Mo3WO8 (P2/m)

Mo3WO8 was built from Nb3WO8 (P2/m; itself made from NbO2 by substitution) by replacing Nb by Mo.

How was it computed?
The geometry is from PBEsol (VASP, 520 eV cutoff) under symmetry constraints.

Computing times, on virtual CPUs of a shared server
Method | k-points | One run
PBEsol (VASP) | 7×12×4 | 98 s on 6 CPUs
One run is the wall time to compute the 12-atom cell from scratch, at fixed geometry with those k-points, plus any analysis of its bands, orbitals and charges, which differs between methods.

The density of states is a broadened average over interpolated bands, and can be 20% or more from the value at the Fermi level itself.

Where are the atoms?
The crystal is monoclinic (P2/m). Its primitive cell in extended XYZ format, in Å:
12
Lattice="0 -0.0139 4.9195 2.6967 0 0 0 9.836 0.011" pbc="T T T"
O 0 3.525 3.536
O 1.348 1.055 3.851
O 0 1.374 1.379
O 1.348 3.84 1.074
O 0 8.448 3.551
O 1.348 5.982 3.856
O 0 6.297 1.394
O 1.348 8.767 1.079
Mo 1.348 2.475 2.452
Mo 1.348 7.347 2.479
Mo 0 4.918 0.005
W 0 0 0

What does the calculation predict?
Property | PBEsol
Formation energy (eV/atom) | −2.011
Volume per atom (Å³) | 10.87
Density of states within 0.4 eV of E_F (states/eV per atom) | 0.35

It has no band gap in PBEsol. The machine-learned potential SevenNet-l3i5 has no result, as it relaxes the crystal to another structure.